Relaxed structures: ScZr4In

In ScZr4In, one Sc atom in 6 was replaced by Nb or Hf. All runs used one cell of 36 atoms, in which the atoms and the lattice relaxed.

ScZr4In (C2/m), relaxed in r2SCAN:
{"group": "C2/m", "cell": {"a": 4.452, "b": 14.457, "c": 4.293, "beta": 90.01}, "sites": [["In", "2d", 0, 0.5, 0.5], ["Sc", "2a", 0, 0, 0], ["Zr", "4g", 0, 0.3327, 0], ["Zr", "4h", 0, 0.1735, 0.5]]}

ScZr4In (C2/m), relaxed in PBEsol:
{"group": "C2/m", "cell": {"a": 4.377, "b": 14.134, "c": 4.272, "beta": 90.01}, "sites": [["In", "2d", 0, 0.5, 0.5], ["Sc", "2a", 0, 0, 0], ["Zr", "4g", 0, 0.3329, 0], ["Zr", "4h", 0, 0.1713, 0.5]]}

ScZr4In (C2/m), relaxed in r2SCAN+D3(BJ):
{"group": "C2/m", "cell": {"a": 4.417, "b": 14.341, "c": 4.274, "beta": 90.01}, "sites": [["In", "2d", 0, 0.5, 0.5], ["Sc", "2a", 0, 0, 0], ["Zr", "4g", 0, 0.333, 0], ["Zr", "4h", 0, 0.1728, 0.5]]}

ScZr4In (C2/m), relaxed in HSE06:
{"group": "C2/m", "cell": {"a": 4.448, "b": 14.617, "c": 4.294, "beta": 90.04}, "sites": [["In", "2d", 0, 0.5, 0.5], ["Sc", "2a", 0, 0, 0], ["Zr", "4g", 0, 0.3307, 0], ["Zr", "4h", 0, 0.1761, 0.5]]}

Nb substituting for Sc in ScZr4In (C2/m), 1 in 6, relaxed in r2SCAN:
{"group": "C2/m", "cell": {"a": 13.256, "b": 14.1, "c": 9.815, "beta": 116.77}, "sites": [["In", "4i", 0.0819, 0.5, 0.2484], ["In", "4i", 0.0841, 0, 0.7498], ["In", "4i", 0.2476, 0.5, 0.7485], ["Nb", "2a", 0, 0, 0], ["Sc", "2d", 0, 0.5, 0.5], ["Sc", "4i", 0.1645, 0.5, 0.0001], ["Sc", "4i", 0.1685, 0, 0.5017], ["Zr", "4g", 0, 0.3262, 0], ["Zr", "4h", 0, 0.1655, 0.5], ["Zr", "8j", 0.0832, 0.326, 0.7512], ["Zr", "8j", 0.0838, 0.1631, 0.2493], ["Zr", "8j", 0.1645, 0.3299, 0.4974], ["Zr", "8j", 0.1667, 0.1608, 0], ["Zr", "8j", 0.2478, 0.3274, 0.2477]]}

Nb substituting for Sc in ScZr4In (C2/m), 1 in 6, relaxed in PBEsol:
{"group": "C2/m", "cell": {"a": 13.055, "b": 13.883, "c": 9.696, "beta": 116.67}, "sites": [["In", "4i", 0.0822, 0.5, 0.2481], ["In", "4i", 0.0836, 0, 0.7498], ["In", "4i", 0.2487, 0.5, 0.7486], ["Nb", "2a", 0, 0, 0], ["Sc", "2d", 0, 0.5, 0.5], ["Sc", "4i", 0.166, 0.5, 0.0003], ["Sc", "4i", 0.1675, 0, 0.5016], ["Zr", "4g", 0, 0.3284, 0], ["Zr", "4h", 0, 0.1662, 0.5], ["Zr", "8j", 0.0835, 0.1633, 0.2495], ["Zr", "8j", 0.0837, 0.3286, 0.7512], ["Zr", "8j", 0.1653, 0.3312, 0.4972], ["Zr", "8j", 0.1656, 0.1613, 0.9999], ["Zr", "8j", 0.2488, 0.3291, 0.2477]]}

Nb substituting for Sc in ScZr4In (C2/m), 1 in 6, relaxed in HSE06:
{"group": "C2/m", "cell": {"a": 13.309, "b": 14.192, "c": 9.805, "beta": 116.86}, "sites": [["In", "4i", 0.0816, 0.5, 0.2489], ["In", "4i", 0.0842, 0, 0.7501], ["In", "4i", 0.2472, 0.5, 0.749], ["Nb", "2a", 0, 0, 0], ["Sc", "2d", 0, 0.5, 0.5], ["Sc", "4i", 0.1625, 0.5, 0.0004], ["Sc", "4i", 0.1699, 0, 0.5036], ["Zr", "4g", 0, 0.3229, 0], ["Zr", "4h", 0, 0.1669, 0.5], ["Zr", "8j", 0.0826, 0.3224, 0.7511], ["Zr", "8j", 0.0838, 0.1648, 0.2489], ["Zr", "8j", 0.1642, 0.3281, 0.4974], ["Zr", "8j", 0.168, 0.1616, 0.9997], ["Zr", "8j", 0.2474, 0.3234, 0.248]]}

Hf substituting for Sc in ScZr4In (C2/m), 1 in 6, relaxed in r2SCAN:
{"group": "C2/m", "cell": {"a": 13.32, "b": 14.271, "c": 9.749, "beta": 117.08}, "sites": [["Hf", "2a", 0, 0, 0], ["In", "4i", 0.0826, 0.5, 0.2493], ["In", "4i", 0.0838, 0, 0.7495], ["In", "4i", 0.2484, 0.5, 0.7488], ["Sc", "2d", 0, 0.5, 0.5], ["Sc", "4i", 0.1653, 0.5, 0], ["Sc", "4i", 0.1675, 0, 0.5015], ["Zr", "4g", 0, 0.33, 0], ["Zr", "4h", 0, 0.1666, 0.5], ["Zr", "8j", 0.0826, 0.3263, 0.7498], ["Zr", "8j", 0.0833, 0.1682, 0.2482], ["Zr", "8j", 0.1653, 0.3314, 0.4983], ["Zr", "8j", 0.1673, 0.1638, 0.9996], ["Zr", "8j", 0.2487, 0.3269, 0.2495]]}

Hf substituting for Sc in ScZr4In (C2/m), 1 in 6, relaxed in PBEsol:
{"group": "C2/m", "cell": {"a": 13.105, "b": 13.98, "c": 9.672, "beta": 116.86}, "sites": [["Hf", "2a", 0, 0, 0], ["In", "4i", 0.0828, 0.5, 0.2492], ["In", "4i", 0.0838, 0, 0.7492], ["In", "4i", 0.2485, 0.5, 0.7486], ["Sc", "2d", 0, 0.5, 0.5], ["Sc", "4i", 0.1661, 0.5, 0], ["Sc", "4i", 0.167, 0, 0.501], ["Zr", "4g", 0, 0.331, 0], ["Zr", "4h", 0, 0.1666, 0.5], ["Zr", "8j", 0.0829, 0.3289, 0.7501], ["Zr", "8j", 0.0833, 0.1668, 0.2488], ["Zr", "8j", 0.1657, 0.3321, 0.4985], ["Zr", "8j", 0.1668, 0.1641, 0.9997], ["Zr", "8j", 0.2491, 0.3292, 0.2495]]}

Hf substituting for Sc in ScZr4In (C2/m), 1 in 6, relaxed in r2SCAN+D3(BJ):
{"group": "C2/m", "cell": {"a": 13.227, "b": 14.178, "c": 9.689, "beta": 117.08}, "sites": [["Hf", "2a", 0, 0, 0], ["In", "4i", 0.0827, 0.5, 0.2493], ["In", "4i", 0.0839, 0, 0.7493], ["In", "4i", 0.2484, 0.5, 0.7488], ["Sc", "2d", 0, 0.5, 0.5], ["Sc", "4i", 0.1655, 0.5, 0], ["Sc", "4i", 0.1674, 0, 0.5012], ["Zr", "4g", 0, 0.3306, 0], ["Zr", "4h", 0, 0.1664, 0.5], ["Zr", "8j", 0.0826, 0.327, 0.7499], ["Zr", "8j", 0.0833, 0.1679, 0.2483], ["Zr", "8j", 0.1653, 0.332, 0.4984], ["Zr", "8j", 0.1673, 0.1636, 0.9996], ["Zr", "8j", 0.2487, 0.3274, 0.2496]]}

Hf substituting for Sc in ScZr4In (C2/m), 1 in 6, relaxed in HSE06:
{"group": "C2/m", "cell": {"a": 13.396, "b": 14.428, "c": 9.707, "beta": 117.37}, "sites": [["Hf", "2a", 0, 0, 0], ["In", "4i", 0.0831, 0.5, 0.2497], ["In", "4i", 0.0838, 0, 0.7502], ["In", "4i", 0.2493, 0.5, 0.7497], ["Sc", "2d", 0, 0.5, 0.5], ["Sc", "4i", 0.1651, 0.5, 0.0002], ["Sc", "4i", 0.167, 0, 0.5011], ["Zr", "4g", 0, 0.3296, 0], ["Zr", "4h", 0, 0.1685, 0.5], ["Zr", "8j", 0.0823, 0.3239, 0.7491], ["Zr", "8j", 0.0826, 0.1724, 0.2466], ["Zr", "8j", 0.1659, 0.331, 0.4988], ["Zr", "8j", 0.1675, 0.1659, 0.9993], ["Zr", "8j", 0.2491, 0.3233, 0.2503]]}
